Relaxed structures: C10H8Cl2AgI2N2

Biaxial strain was applied to C10H8Cl2AgI2N2 in the (001) plane. Positive strain is tensile. The atoms and the rest of the lattice relaxed, so that the only stress is the imposed one.

C10H8Cl2AgI2N2 (P-1), relaxed in HSE06+D3(BJ):
{"group": "P-1", "cell": {"a": 4.013, "b": 8.386, "c": 10.18, "alpha": 93.4, "beta": 92.63, "gamma": 98.29}, "sites": [["Ag", "1h", 0.5, 0.5, 0.5], ["C", "2i", 0.3348, 0.2312, 0.8549], ["C", "2i", 0.3526, 0.3466, 0.7624], ["C", "2i", 0.4281, 0.8231, 0.3874], ["C", "2i", 0.4336, 0.0829, 0.8219], ["C", "2i", 0.4433, 0.9442, 0.3008], ["Cl", "2i", 0.0497, 0.3319, 0.3582], ["H", "2i", 0.2735, 0.4634, 0.7816], ["H", "2i", 0.3264, 0.8352, 0.4835], ["H", "2i", 0.3557, 0.0574, 0.3274], ["H", "2i", 0.4173, 0.989, 0.8905], ["I", "2i", 0.1844, 0.2816, 0.0442], ["N", "2i", 0.4681, 0.3173, 0.6443]]}

C10H8Cl2AgI2N2 (P-1), -1.2% biaxial strain in the (001) plane, relaxed in r2SCAN+D3(BJ):
{"group": "P-1", "cell": {"a": 3.986, "b": 8.324, "c": 10.297, "alpha": 93.62, "beta": 92.25, "gamma": 98.72}, "sites": [["Ag", "1h", 0.5, 0.5, 0.5], ["C", "2i", 0.3355, 0.2311, 0.8536], ["C", "2i", 0.3483, 0.3467, 0.7615], ["C", "2i", 0.4331, 0.8257, 0.3882], ["C", "2i", 0.4376, 0.0821, 0.8212], ["C", "2i", 0.4427, 0.9464, 0.3013], ["Cl", "2i", 0.0435, 0.3312, 0.3575], ["H", "2i", 0.2678, 0.4642, 0.7803], ["H", "2i", 0.3342, 0.8385, 0.4841], ["H", "2i", 0.3535, 0.0602, 0.3277], ["H", "2i", 0.4266, 0.9889, 0.8901], ["I", "2i", 0.1841, 0.2822, 0.0426], ["N", "2i", 0.4614, 0.3161, 0.6433]]}

C10H8Cl2AgI2N2 (P-1), -1.2% biaxial strain in the (001) plane, relaxed in rVV10:
{"group": "P-1", "cell": {"a": 4.001, "b": 8.293, "c": 10.309, "alpha": 94.5, "beta": 91.89, "gamma": 98.62}, "sites": [["Ag", "1h", 0.5, 0.5, 0.5], ["C", "2i", 0.334, 0.2302, 0.8553], ["C", "2i", 0.3451, 0.3455, 0.763], ["C", "2i", 0.4245, 0.8285, 0.3873], ["C", "2i", 0.4345, 0.9494, 0.3004], ["C", "2i", 0.441, 0.0802, 0.8225], ["Cl", "2i", 0.0295, 0.3292, 0.3558], ["H", "2i", 0.259, 0.4633, 0.782], ["H", "2i", 0.3205, 0.8419, 0.4832], ["H", "2i", 0.3413, 0.064, 0.3272], ["H", "2i", 0.4301, 0.9867, 0.8913], ["I", "2i", 0.1795, 0.2838, 0.0471], ["N", "2i", 0.4636, 0.3144, 0.6442]]}

C10H8Cl2AgI2N2 (P-1), -1.2% biaxial strain in the (001) plane, relaxed in r2SCAN+D3(BJ)-ATM:
{"group": "P-1", "cell": {"a": 4.003, "b": 8.351, "c": 10.308, "alpha": 93.43, "beta": 92.21, "gamma": 98.64}, "sites": [["Ag", "1h", 0.5, 0.5, 0.5], ["C", "2i", 0.3354, 0.2314, 0.8535], ["C", "2i", 0.3489, 0.3469, 0.7614], ["C", "2i", 0.4339, 0.825, 0.388], ["C", "2i", 0.4365, 0.0827, 0.8213], ["C", "2i", 0.4442, 0.9455, 0.3011], ["Cl", "2i", 0.0463, 0.332, 0.3582], ["H", "2i", 0.2694, 0.4641, 0.7802], ["H", "2i", 0.3356, 0.8377, 0.4838], ["H", "2i", 0.3559, 0.0591, 0.3273], ["H", "2i", 0.425, 0.9896, 0.8902], ["I", "2i", 0.1843, 0.282, 0.0422], ["N", "2i", 0.4616, 0.3165, 0.6435]]}

C10H8Cl2AgI2N2 (P-1), -1.2% biaxial strain in the (001) plane, relaxed in HSE06+D3(BJ):
{"group": "P-1", "cell": {"a": 3.97, "b": 8.278, "c": 10.252, "alpha": 93.56, "beta": 92.02, "gamma": 98.24}, "sites": [["Ag", "1h", 0.5, 0.5, 0.5], ["C", "2i", 0.3343, 0.2317, 0.8548], ["C", "2i", 0.349, 0.3474, 0.7622], ["C", "2i", 0.4299, 0.8257, 0.3873], ["C", "2i", 0.436, 0.0816, 0.8221], ["C", "2i", 0.4418, 0.9472, 0.3005], ["Cl", "2i", 0.0492, 0.3301, 0.3582], ["H", "2i", 0.2679, 0.4657, 0.7811], ["H", "2i", 0.3288, 0.839, 0.4833], ["H", "2i", 0.3523, 0.0619, 0.3269], ["H", "2i", 0.4225, 0.9875, 0.891], ["I", "2i", 0.1828, 0.2832, 0.0435], ["N", "2i", 0.4639, 0.3165, 0.6442]]}

C10H8Cl2AgI2N2 (P-1), -2.4% biaxial strain in the (001) plane, relaxed in r2SCAN+D3(BJ):
{"group": "P-1", "cell": {"a": 3.937, "b": 8.222, "c": 10.366, "alpha": 93.7, "beta": 91.6, "gamma": 98.71}, "sites": [["Ag", "1h", 0.5, 0.5, 0.5], ["C", "2i", 0.3349, 0.2317, 0.8538], ["C", "2i", 0.345, 0.3476, 0.7617], ["C", "2i", 0.4358, 0.8282, 0.3878], ["C", "2i", 0.4392, 0.0809, 0.8218], ["C", "2i", 0.4423, 0.9493, 0.3007], ["Cl", "2i", 0.0424, 0.33, 0.3581], ["H", "2i", 0.263, 0.4665, 0.7803], ["H", "2i", 0.3377, 0.8421, 0.4837], ["H", "2i", 0.3518, 0.0646, 0.327], ["H", "2i", 0.4308, 0.9875, 0.8908], ["I", "2i", 0.1822, 0.2834, 0.0423], ["N", "2i", 0.4571, 0.3154, 0.6436]]}

C10H8Cl2AgI2N2 (P-1), -2.4% biaxial strain in the (001) plane, relaxed in rVV10:
{"group": "P-1", "cell": {"a": 3.952, "b": 8.192, "c": 10.402, "alpha": 94.49, "beta": 91.3, "gamma": 98.62}, "sites": [["Ag", "1h", 0.5, 0.5, 0.5], ["C", "2i", 0.3334, 0.231, 0.8546], ["C", "2i", 0.3417, 0.347, 0.7626], ["C", "2i", 0.4279, 0.8302, 0.3875], ["C", "2i", 0.4346, 0.9516, 0.3007], ["C", "2i", 0.4424, 0.0792, 0.822], ["Cl", "2i", 0.0325, 0.326, 0.3545], ["H", "2i", 0.2549, 0.4664, 0.7814], ["H", "2i", 0.3254, 0.8446, 0.4834], ["H", "2i", 0.34, 0.0676, 0.3274], ["H", "2i", 0.4345, 0.9853, 0.8907], ["I", "2i", 0.179, 0.2847, 0.0456], ["N", "2i", 0.4588, 0.3144, 0.6441]]}

C10H8Cl2AgI2N2 (P-1), -2.4% biaxial strain in the (001) plane, relaxed in r2SCAN+D3(BJ)-ATM:
{"group": "P-1", "cell": {"a": 3.954, "b": 8.249, "c": 10.378, "alpha": 93.51, "beta": 91.51, "gamma": 98.63}, "sites": [["Ag", "1h", 0.5, 0.5, 0.5], ["C", "2i", 0.3345, 0.2319, 0.8539], ["C", "2i", 0.3452, 0.3477, 0.7617], ["C", "2i", 0.4371, 0.8276, 0.3875], ["C", "2i", 0.4379, 0.0815, 0.822], ["C", "2i", 0.4441, 0.9485, 0.3004], ["Cl", "2i", 0.0452, 0.3308, 0.3589], ["H", "2i", 0.2643, 0.4664, 0.7803], ["H", "2i", 0.3397, 0.8414, 0.4834], ["H", "2i", 0.3545, 0.0635, 0.3265], ["H", "2i", 0.4291, 0.9883, 0.8911], ["I", "2i", 0.1822, 0.2833, 0.0421], ["N", "2i", 0.4569, 0.3158, 0.6438]]}

C10H8Cl2AgI2N2 (P-1), -2.4% biaxial strain in the (001) plane, relaxed in HSE06+D3(BJ):
{"group": "P-1", "cell": {"a": 3.921, "b": 8.178, "c": 10.326, "alpha": 93.6, "beta": 91.44, "gamma": 98.23}, "sites": [["Ag", "1h", 0.5, 0.5, 0.5], ["C", "2i", 0.3336, 0.2322, 0.8548], ["C", "2i", 0.346, 0.3484, 0.7622], ["C", "2i", 0.433, 0.8281, 0.3869], ["C", "2i", 0.4372, 0.0804, 0.8225], ["C", "2i", 0.442, 0.95, 0.2999], ["Cl", "2i", 0.0487, 0.3286, 0.3584], ["H", "2i", 0.2639, 0.4682, 0.7809], ["H", "2i", 0.3329, 0.8425, 0.4829], ["H", "2i", 0.3515, 0.0663, 0.3263], ["H", "2i", 0.4263, 0.986, 0.8915], ["I", "2i", 0.1811, 0.2843, 0.0429], ["N", "2i", 0.4597, 0.316, 0.6444]]}

C10H8Cl2AgI2N2 (P-1), -3.6% biaxial strain in the (001) plane, relaxed in r2SCAN+D3(BJ):
{"group": "P-1", "cell": {"a": 3.888, "b": 8.121, "c": 10.447, "alpha": 93.84, "beta": 90.86, "gamma": 98.71}, "sites": [["Ag", "1h", 0.5, 0.5, 0.5], ["C", "2i", 0.3345, 0.2325, 0.854], ["C", "2i", 0.3409, 0.3488, 0.7621], ["C", "2i", 0.439, 0.8303, 0.3874], ["C", "2i", 0.4412, 0.9516, 0.3004], ["C", "2i", 0.4421, 0.0801, 0.8221], ["Cl", "2i", 0.0416, 0.3286, 0.3584], ["H", "2i", 0.2574, 0.4692, 0.7807], ["H", "2i", 0.3423, 0.8454, 0.4834], ["H", "2i", 0.3486, 0.0683, 0.3267], ["H", "2i", 0.4375, 0.9867, 0.8912], ["I", "2i", 0.1802, 0.2845, 0.042], ["N", "2i", 0.4516, 0.315, 0.644]]}

C10H8Cl2AgI2N2 (P-1), -3.6% biaxial strain in the (001) plane, relaxed in r2SCAN+D3(BJ)-ATM:
{"group": "P-1", "cell": {"a": 3.905, "b": 8.147, "c": 10.457, "alpha": 93.64, "beta": 90.84, "gamma": 98.63}, "sites": [["Ag", "1h", 0.5, 0.5, 0.5], ["C", "2i", 0.3342, 0.2327, 0.8539], ["C", "2i", 0.3414, 0.3489, 0.7619], ["C", "2i", 0.4399, 0.8297, 0.3872], ["C", "2i", 0.4408, 0.0806, 0.8222], ["C", "2i", 0.4428, 0.9509, 0.3001], ["Cl", "2i", 0.0446, 0.3292, 0.359], ["H", "2i", 0.2588, 0.4689, 0.7804], ["H", "2i", 0.3437, 0.8446, 0.4831], ["H", "2i", 0.3513, 0.0672, 0.3263], ["H", "2i", 0.4355, 0.9873, 0.8913], ["I", "2i", 0.1804, 0.2843, 0.0416], ["N", "2i", 0.4519, 0.3154, 0.6441]]}

C10H8Cl2AgI2N2 (P-1), -3.6% biaxial strain in the (001) plane, relaxed in HSE06+D3(BJ):
{"group": "P-1", "cell": {"a": 3.872, "b": 8.077, "c": 10.4, "alpha": 93.68, "beta": 90.78, "gamma": 98.23}, "sites": [["Ag", "1h", 0.5, 0.5, 0.5], ["C", "2i", 0.3331, 0.233, 0.8548], ["C", "2i", 0.3422, 0.3496, 0.7622], ["C", "2i", 0.4356, 0.8303, 0.3866], ["C", "2i", 0.4398, 0.0794, 0.8227], ["C", "2i", 0.4408, 0.9525, 0.2996], ["Cl", "2i", 0.0472, 0.3273, 0.3585], ["H", "2i", 0.2583, 0.4708, 0.7807], ["H", "2i", 0.3366, 0.8457, 0.4827], ["H", "2i", 0.3483, 0.0701, 0.3259], ["H", "2i", 0.4323, 0.9849, 0.8919], ["I", "2i", 0.1788, 0.2853, 0.0423], ["N", "2i", 0.4549, 0.3156, 0.6445]]}

C10H8Cl2AgI2N2 (P-1), -3.6% biaxial strain in the (001) plane, other dimensions held, relaxed in r2SCAN+D3(BJ):
{"group": "P-1", "cell": {"a": 3.89, "b": 8.122, "c": 10.212, "alpha": 93.28, "beta": 92.86, "gamma": 98.73}, "sites": [["Ag", "1h", 0.5, 0.5, 0.5], ["C", "2i", 0.3307, 0.23, 0.857], ["C", "2i", 0.3451, 0.3474, 0.7631], ["C", "2i", 0.431, 0.0765, 0.8261], ["C", "2i", 0.4361, 0.8319, 0.3854], ["C", "2i", 0.4481, 0.9547, 0.2967], ["Cl", "2i", 0.0281, 0.327, 0.3575], ["H", "2i", 0.2645, 0.4681, 0.7803], ["H", "2i", 0.3356, 0.8462, 0.4816], ["H", "2i", 0.3593, 0.072, 0.3218], ["H", "2i", 0.4172, 0.9816, 0.8962], ["I", "2i", 0.1799, 0.2845, 0.0466], ["N", "2i", 0.4591, 0.3141, 0.6448]]}

C10H8Cl2AgI2N2 (P-1), -3.6% biaxial strain in the (001) plane, other dimensions held, relaxed in rVV10:
{"group": "P-1", "cell": {"a": 3.905, "b": 8.091, "c": 10.231, "alpha": 94.1, "beta": 92.9, "gamma": 98.63}, "sites": [["Ag", "1h", 0.5, 0.5, 0.5], ["C", "2i", 0.3291, 0.2292, 0.8575], ["C", "2i", 0.3428, 0.3468, 0.7639], ["C", "2i", 0.4269, 0.8338, 0.385], ["C", "2i", 0.4337, 0.0747, 0.8261], ["C", "2i", 0.44, 0.9571, 0.2966], ["Cl", "2i", 0.0159, 0.3224, 0.3541], ["H", "2i", 0.2575, 0.4681, 0.7812], ["H", "2i", 0.3211, 0.8483, 0.4809], ["H", "2i", 0.3471, 0.075, 0.3221], ["H", "2i", 0.4193, 0.9791, 0.8958], ["I", "2i", 0.1757, 0.2856, 0.0493], ["N", "2i", 0.4622, 0.3134, 0.6452]]}

C10H8Cl2AgI2N2 (P-1), -3.6% biaxial strain in the (001) plane, other dimensions held, relaxed in r2SCAN+D3(BJ)-ATM:
{"group": "P-1", "cell": {"a": 3.907, "b": 8.148, "c": 10.225, "alpha": 93.13, "beta": 92.74, "gamma": 98.66}, "sites": [["Ag", "1h", 0.5, 0.5, 0.5], ["C", "2i", 0.3309, 0.2302, 0.857], ["C", "2i", 0.346, 0.3475, 0.7631], ["C", "2i", 0.4304, 0.0771, 0.8261], ["C", "2i", 0.4369, 0.8313, 0.3853], ["C", "2i", 0.4492, 0.9539, 0.2966], ["Cl", "2i", 0.0309, 0.3277, 0.3579], ["H", "2i", 0.2665, 0.468, 0.7804], ["H", "2i", 0.3372, 0.8455, 0.4815], ["H", "2i", 0.3613, 0.0709, 0.3217], ["H", "2i", 0.4163, 0.9823, 0.8962], ["I", "2i", 0.1802, 0.2843, 0.0463], ["N", "2i", 0.4594, 0.3144, 0.6449]]}

C10H8Cl2AgI2N2 (P-1), -3.6% biaxial strain in the (001) plane, other dimensions held, relaxed in HSE06+D3(BJ):
{"group": "P-1", "cell": {"a": 3.875, "b": 8.078, "c": 10.174, "alpha": 93.29, "beta": 92.61, "gamma": 98.26}, "sites": [["Ag", "1h", 0.5, 0.5, 0.5], ["C", "2i", 0.3294, 0.2309, 0.8579], ["C", "2i", 0.3458, 0.3484, 0.7636], ["C", "2i", 0.4297, 0.0764, 0.8265], ["C", "2i", 0.4328, 0.8317, 0.3848], ["C", "2i", 0.4467, 0.9551, 0.2963], ["Cl", "2i", 0.0344, 0.3259, 0.3575], ["H", "2i", 0.265, 0.4701, 0.7811], ["H", "2i", 0.3304, 0.8465, 0.4812], ["H", "2i", 0.3573, 0.0732, 0.3215], ["H", "2i", 0.4137, 0.9806, 0.8965], ["I", "2i", 0.1782, 0.2856, 0.0471], ["N", "2i", 0.4613, 0.3147, 0.6454]]}
